Relaxed structures: InAl5

One point defect at a time was put into InAl5: In-on-Al antisite (site 2 of 3); Al vacancy (site 3 of 3); In-on-Al antisite (site 3 of 3). The perfect cell has 54 atoms. Its lattice was held, and the atoms relaxed.

InAl5 (P4/mmm), relaxed in r2SCAN+D3(BJ)-ATM:
{"group": "P4/mmm", "cell": {"a": 2.924, "c": 12.156}, "sites": [["Al", "1d", 0.5, 0.5, 0.5], ["Al", "2g", 0, 0, 0.3424], ["Al", "2h", 0.5, 0.5, 0.1892], ["In", "1a", 0, 0, 0]]}

A neutral In-on-Al antisite (site 2 of 3) in InAl5 (P4/mmm), 54-atom cell, relaxed in r2SCAN:
{"group": "P4mm", "cell": {"a": 8.816, "c": 12.225}, "sites": [["Al", "1a", 0, 0, 0.6559], ["Al", "1b", 0.5, 0.5, 0.19], ["Al", "1b", 0.5, 0.5, 0.5004], ["Al", "1b", 0.5, 0.5, 0.8117], ["Al", "4d", 0.1656, 0.1656, 0.8107], ["Al", "4d", 0.1713, 0.1713, 0.5033], ["Al", "4d", 0.1735, 0.1735, 0.185], ["Al", "4d", 0.3335, 0.3335, 0.343], ["Al", "4d", 0.3341, 0.3341, 0.6594], ["Al", "4e", 0, 0.3338, 0.6582], ["Al", "4e", 0, 0.3389, 0.3419], ["Al", "4f", 0.1658, 0.5, 0.8111], ["Al", "4f", 0.1668, 0.5, 0.5009], ["Al", "4f", 0.1676, 0.5, 0.1885], ["In", "1a", 0, 0, 0.0031], ["In", "1a", 0, 0, 0.3408], ["In", "4d", 0.3338, 0.3338, 0.9985], ["In", "4e", 0, 0.3334, 0.999]]}

A neutral In-on-Al antisite (site 2 of 3) in InAl5 (P4/mmm), 54-atom cell, relaxed in PBEsol:
{"group": "P4mm", "cell": {"a": 8.847, "c": 12.253}, "sites": [["Al", "1a", 0, 0, 0.6561], ["Al", "1b", 0.5, 0.5, 0.1884], ["Al", "1b", 0.5, 0.5, 0.5005], ["Al", "1b", 0.5, 0.5, 0.8129], ["Al", "4d", 0.1653, 0.1653, 0.812], ["Al", "4d", 0.1713, 0.1713, 0.5031], ["Al", "4d", 0.173, 0.173, 0.1841], ["Al", "4d", 0.3336, 0.3336, 0.3425], ["Al", "4d", 0.334, 0.334, 0.66], ["Al", "4e", 0, 0.3335, 0.6586], ["Al", "4e", 0, 0.3388, 0.3414], ["Al", "4f", 0.1657, 0.5, 0.8123], ["Al", "4f", 0.1669, 0.5, 0.501], ["Al", "4f", 0.1677, 0.5, 0.1871], ["In", "1a", 0, 0, 0.0034], ["In", "1a", 0, 0, 0.3407], ["In", "4d", 0.3337, 0.3337, 0.9984], ["In", "4e", 0, 0.3334, 0.9991]]}

A neutral In-on-Al antisite (site 2 of 3) in InAl5 (P4/mmm), 54-atom cell, relaxed in r2SCAN+D3(BJ)-ATM:
{"group": "P4mm", "cell": {"a": 8.773, "c": 12.156}, "sites": [["Al", "1a", 0, 0, 0.6561], ["Al", "1b", 0.5, 0.5, 0.1895], ["Al", "1b", 0.5, 0.5, 0.5004], ["Al", "1b", 0.5, 0.5, 0.8121], ["Al", "4d", 0.1656, 0.1656, 0.811], ["Al", "4d", 0.1712, 0.1712, 0.5033], ["Al", "4d", 0.1732, 0.1732, 0.1847], ["Al", "4d", 0.3335, 0.3335, 0.3429], ["Al", "4d", 0.3341, 0.3341, 0.6595], ["Al", "4e", 0, 0.3338, 0.6583], ["Al", "4e", 0, 0.3389, 0.3419], ["Al", "4f", 0.1658, 0.5, 0.8114], ["Al", "4f", 0.1669, 0.5, 0.5009], ["Al", "4f", 0.1676, 0.5, 0.1881], ["In", "1a", 0, 0, 0.0029], ["In", "1a", 0, 0, 0.3409], ["In", "4d", 0.3338, 0.3338, 0.9985], ["In", "4e", 0, 0.3334, 0.999]]}

A neutral Al vacancy (site 3 of 3) in InAl5 (P4/mmm), 54-atom cell, relaxed in r2SCAN:
{"group": "P4mm", "cell": {"a": 8.816, "c": 12.225}, "sites": [["Al", "1a", 0, 0, 0.4978], ["Al", "1a", 0, 0, 0.8135], ["Al", "1b", 0.5, 0.5, 0.3453], ["Al", "1b", 0.5, 0.5, 0.6568], ["Al", "4d", 0.1624, 0.1624, 0.3368], ["Al", "4d", 0.1654, 0.1654, 0.6572], ["Al", "4d", 0.3308, 0.3308, 0.4993], ["Al", "4d", 0.3318, 0.3318, 0.8102], ["Al", "4d", 0.3346, 0.3346, 0.1902], ["Al", "4e", 0, 0.3306, 0.8112], ["Al", "4e", 0, 0.3315, 0.4988], ["Al", "4e", 0, 0.338, 0.1891], ["Al", "4f", 0.165, 0.5, 0.657], ["Al", "4f", 0.1679, 0.5, 0.3438], ["In", "1b", 0.5, 0.5, 0.001], ["In", "4d", 0.1645, 0.1645, 0.0095], ["In", "4f", 0.1673, 0.5, 0.9955]]}

A neutral Al vacancy (site 3 of 3) in InAl5 (P4/mmm), 54-atom cell, relaxed in PBEsol:
{"group": "P4mm", "cell": {"a": 8.847, "c": 12.253}, "sites": [["Al", "1a", 0, 0, 0.4979], ["Al", "1a", 0, 0, 0.8152], ["Al", "1b", 0.5, 0.5, 0.345], ["Al", "1b", 0.5, 0.5, 0.657], ["Al", "4d", 0.162, 0.162, 0.3357], ["Al", "4d", 0.1656, 0.1656, 0.6578], ["Al", "4d", 0.3307, 0.3307, 0.4991], ["Al", "4d", 0.3319, 0.3319, 0.8116], ["Al", "4d", 0.3347, 0.3347, 0.1888], ["Al", "4e", 0, 0.3304, 0.8129], ["Al", "4e", 0, 0.3315, 0.4986], ["Al", "4e", 0, 0.3373, 0.1877], ["Al", "4f", 0.165, 0.5, 0.6576], ["Al", "4f", 0.1679, 0.5, 0.3432], ["In", "1b", 0.5, 0.5, 0.0003], ["In", "4d", 0.1645, 0.1645, 0.0096], ["In", "4f", 0.1673, 0.5, 0.9959]]}

A neutral Al vacancy (site 3 of 3) in InAl5 (P4/mmm), 54-atom cell, relaxed in r2SCAN+D3(BJ)-ATM:
{"group": "P4mm", "cell": {"a": 8.773, "c": 12.156}, "sites": [["Al", "1a", 0, 0, 0.4979], ["Al", "1a", 0, 0, 0.814], ["Al", "1b", 0.5, 0.5, 0.3452], ["Al", "1b", 0.5, 0.5, 0.6569], ["Al", "4d", 0.1623, 0.1623, 0.3367], ["Al", "4d", 0.1655, 0.1655, 0.6573], ["Al", "4d", 0.3309, 0.3309, 0.4993], ["Al", "4d", 0.3318, 0.3318, 0.8105], ["Al", "4d", 0.3346, 0.3346, 0.1898], ["Al", "4e", 0, 0.3307, 0.8116], ["Al", "4e", 0, 0.3315, 0.4988], ["Al", "4e", 0, 0.3377, 0.1887], ["Al", "4f", 0.1651, 0.5, 0.6571], ["Al", "4f", 0.1678, 0.5, 0.3437], ["In", "1b", 0.5, 0.5, 0.0006], ["In", "4d", 0.1644, 0.1644, 0.0095], ["In", "4f", 0.1673, 0.5, 0.9957]]}

A neutral In-on-Al antisite (site 3 of 3) in InAl5 (P4/mmm), 54-atom cell, relaxed in r2SCAN:
{"group": "P4mm", "cell": {"a": 8.816, "c": 12.225}, "sites": [["Al", "1a", 0, 0, 0.4985], ["Al", "1a", 0, 0, 0.808], ["Al", "1b", 0.5, 0.5, 0.3416], ["Al", "1b", 0.5, 0.5, 0.6583], ["Al", "4d", 0.1665, 0.1665, 0.6571], ["Al", "4d", 0.1704, 0.1704, 0.3459], ["Al", "4d", 0.3326, 0.3326, 0.1895], ["Al", "4d", 0.3336, 0.3336, 0.81], ["Al", "4d", 0.3344, 0.3344, 0.5014], ["Al", "4e", 0, 0.3339, 0.5006], ["Al", "4e", 0, 0.3348, 0.8095], ["Al", "4e", 0, 0.3395, 0.192], ["Al", "4f", 0.1668, 0.5, 0.658], ["Al", "4f", 0.1685, 0.5, 0.3449], ["In", "1a", 0, 0, 0.1827], ["In", "1b", 0.5, 0.5, 0.9991], ["In", "4d", 0.1684, 0.1684, 0.9919], ["In", "4f", 0.1665, 0.5, 0.0022]]}

A neutral In-on-Al antisite (site 3 of 3) in InAl5 (P4/mmm), 54-atom cell, relaxed in PBEsol:
{"group": "P4mm", "cell": {"a": 8.847, "c": 12.253}, "sites": [["Al", "1a", 0, 0, 0.4983], ["Al", "1a", 0, 0, 0.8097], ["Al", "1b", 0.5, 0.5, 0.341], ["Al", "1b", 0.5, 0.5, 0.6588], ["Al", "4d", 0.1663, 0.1663, 0.6575], ["Al", "4d", 0.1705, 0.1705, 0.3455], ["Al", "4d", 0.3325, 0.3325, 0.188], ["Al", "4d", 0.3335, 0.3335, 0.8113], ["Al", "4d", 0.3344, 0.3344, 0.5015], ["Al", "4e", 0, 0.334, 0.5006], ["Al", "4e", 0, 0.3345, 0.8108], ["Al", "4e", 0, 0.339, 0.1903], ["Al", "4f", 0.1666, 0.5, 0.6584], ["Al", "4f", 0.1685, 0.5, 0.3442], ["In", "1a", 0, 0, 0.1825], ["In", "1b", 0.5, 0.5, 0.9996], ["In", "4d", 0.1683, 0.1683, 0.9931], ["In", "4f", 0.1664, 0.5, 0.0015]]}

A neutral In-on-Al antisite (site 3 of 3) in InAl5 (P4/mmm), 54-atom cell, relaxed in r2SCAN+D3(BJ)-ATM:
{"group": "P4mm", "cell": {"a": 8.773, "c": 12.156}, "sites": [["Al", "1a", 0, 0, 0.4986], ["Al", "1a", 0, 0, 0.8086], ["Al", "1b", 0.5, 0.5, 0.3415], ["Al", "1b", 0.5, 0.5, 0.6584], ["Al", "4d", 0.1665, 0.1665, 0.6572], ["Al", "4d", 0.1705, 0.1705, 0.3459], ["Al", "4d", 0.3326, 0.3326, 0.189], ["Al", "4d", 0.3336, 0.3336, 0.8104], ["Al", "4d", 0.3344, 0.3344, 0.5015], ["Al", "4e", 0, 0.334, 0.5006], ["Al", "4e", 0, 0.3347, 0.8098], ["Al", "4e", 0, 0.3393, 0.1913], ["Al", "4f", 0.1667, 0.5, 0.6581], ["Al", "4f", 0.1684, 0.5, 0.3447], ["In", "1a", 0, 0, 0.1829], ["In", "1b", 0.5, 0.5, 0.9994], ["In", "4d", 0.1684, 0.1684, 0.9924], ["In", "4f", 0.1665, 0.5, 0.0018]]}
